Relaxed structures: Bi2O2Te

In Bi2O2Te, one Te atom in 5 was replaced by Si or Ge. All runs used one cell of 25 atoms, in which the atoms and the lattice relaxed.

Si substituting for Te in Bi2O2Te (I4/mmm), 1 in 5, relaxed in HSE06:
25
Lattice="8.0989 -4.0046 0 4.0284 7.9657 0 6.0636 1.9806 6.6493" pbc="T T T"
Bi 10.159 2.205 1.876
Bi 10.03 -1.841 2.129
Bi 6.052 6.119 2.062
Bi 10.013 6.119 2.086
Bi 6.042 2.056 2.276
O 13.907 4.01 3.104
O 10.235 4.02 3.189
O 8.12 5.873 3.203
O 12.12 5.991 3.234
O 6.089 -0.01 3.29
O 10.156 -0.112 3.441
O 12.153 1.97 3.354
O 6.057 4.011 3.411
O 4.171 2.04 3.456
O 7.843 2.029 3.54
Bi 12.106 4.036 4.368
Bi 7.995 4.144 4.515
Bi 8.088 0.134 4.582
Bi 12.048 0.134 4.558
Bi 8.124 8.191 4.768
Te 14.287 1.687 6.647
Te 10.022 1.92 6.647
Te 14.357 5.812 6.647
Te 10.192 5.997 6.647
Si 10.043 8.666 6.647

Si substituting for Te in Bi2O2Te (I4/mmm), 1 in 5, relaxed in PBEsol:
25
Lattice="8.0689 -3.9126 0 4.0199 7.796 0 6.0444 1.9417 6.4904" pbc="T T T"
Bi 6.003 5.966 1.928
Bi 10.058 -1.866 2.038
Bi 10.075 2.034 1.95
Bi 10.038 5.907 2.024
Bi 6.069 1.993 2.059
O 12.066 5.808 3.144
O 6.053 0.011 3.221
O 10.165 -0.01 3.249
O 4.044 1.967 3.219
O 14.021 3.93 3.189
O 8.141 5.844 3.236
O 7.977 1.988 3.297
O 12.097 1.953 3.264
O 6.022 3.867 3.342
O 10.089 3.909 3.266
Bi 12.114 3.935 4.427
Bi 8.033 3.989 4.447
Bi 12.063 0.053 4.461
Bi 8.05 7.889 4.535
Bi 8.027 0.112 4.557
Te 14.142 1.843 6.488
Te 10.006 1.967 6.488
Te 14.151 5.786 6.488
Te 10.097 5.949 6.488
Si 10.048 8.692 6.488

Si substituting for Te in Bi2O2Te (I4/mmm), 1 in 5, relaxed in r2SCAN:
25
Lattice="8.1294 -4.0218 0 4.0362 7.9852 0 6.0828 1.9817 6.6304" pbc="T T T"
Bi 10.189 2.186 1.907
Bi 6.06 6.15 2.04
Bi 10.071 -1.861 2.115
Bi 10.059 6.11 2.088
Bi 6.071 2.059 2.23
O 13.978 4.017 3.13
O 10.244 4.015 3.217
O 8.158 5.906 3.231
O 12.147 5.985 3.231
O 6.104 -0.006 3.279
O 12.187 1.976 3.347
O 10.205 -0.097 3.395
O 4.161 2.034 3.409
O 6.064 4.004 3.394
O 7.895 2.035 3.495
Bi 12.154 4.041 4.395
Bi 12.106 0.107 4.538
Bi 8.024 4.143 4.511
Bi 8.107 0.146 4.585
Bi 8.143 8.189 4.719
Te 14.308 1.7 6.628
Te 10.043 1.924 6.628
Te 14.39 5.824 6.628
Te 10.217 5.998 6.628
Si 10.079 8.678 6.628

Ge substituting for Te in Bi2O2Te (I4/mmm), 1 in 5, relaxed in HSE06:
25
Lattice="7.7871 -4.0409 0 3.9368 8.1655 0 5.862 2.0623 6.6199" pbc="T T T"
Te 3.694 -0.058 0.014
Te 7.714 -0.105 0.014
Te 8.045 4.038 0.014
Ge 10.883 4.114 0.014
Te 3.916 4.156 0.014
Bi 9.977 2.218 1.882
Bi 9.791 -1.945 2.148
Bi 5.988 6.212 2.104
Bi 9.844 6.266 2.077
Bi 5.883 2.06 2.209
O 13.487 4.137 3.098
O 7.819 5.991 3.236
O 5.874 0.041 3.314
O 3.941 2.023 3.325
O 11.736 2.104 3.334
O 5.848 4.074 3.309
O 9.803 4.086 3.323
O 11.71 6.136 3.339
O 9.744 -0.112 3.412
O 7.625 2.075 3.551
Bi 11.745 4.122 4.439
Bi 7.913 0.109 4.544
Bi 7.865 4.158 4.5
Bi 11.77 0.163 4.571
Bi 8.052 8.321 4.766

Ge substituting for Te in Bi2O2Te (I4/mmm), 1 in 5, relaxed in PBEsol:
25
Lattice="7.7457 -4.0383 0 3.881 8.0929 0 5.8133 2.0273 6.4947" pbc="T T T"
Te 3.756 -0.02 0.014
Te 7.687 -0.017 0.014
Te 7.9 4.035 0.014
Te 3.912 4.105 0.014
Ge 10.765 4.064 0.014
Bi 9.783 2.061 1.947
Bi 9.72 -1.985 2.043
Bi 9.76 6.079 1.978
Bi 5.837 2.004 2.063
Bi 5.88 6.099 2.057
O 9.673 -0.066 3.246
O 3.875 2.021 3.25
O 11.651 2.095 3.244
O 5.816 4.044 3.215
O 13.513 4.078 3.16
O 5.838 0.068 3.278
O 9.689 4.048 3.273
O 7.741 5.999 3.277
O 11.629 6.071 3.307
O 7.7 2.051 3.362
Bi 7.812 0.034 4.465
Bi 11.692 0.014 4.544
Bi 11.65 4.031 4.459
Bi 7.787 4.081 4.479
Bi 7.851 8.127 4.575

Ge substituting for Te in Bi2O2Te (I4/mmm), 1 in 5, relaxed in r2SCAN:
25
Lattice="7.8337 -4.0526 0 3.9603 8.189 0 5.897 2.0682 6.6164" pbc="T T T"
Te 7.75 -0.102 0.014
Te 3.703 -0.049 0.014
Te 8.056 4.045 0.014
Ge 10.89 4.135 0.014
Te 3.937 4.181 0.014
Bi 10.029 2.208 1.907
Bi 9.851 -1.955 2.137
Bi 6.028 6.23 2.105
Bi 9.917 6.25 2.065
Bi 5.927 2.06 2.19
O 13.599 4.155 3.129
O 5.915 0.06 3.324
O 3.96 2.037 3.316
O 11.812 2.129 3.321
O 5.886 4.083 3.304
O 9.857 4.105 3.328
O 7.868 6.021 3.253
O 11.783 6.152 3.34
O 9.805 -0.1 3.392
O 7.702 2.087 3.515
Bi 7.965 0.109 4.54
Bi 11.824 4.128 4.454
Bi 7.914 4.166 4.507
Bi 11.854 0.13 4.579
Bi 8.092 8.329 4.738
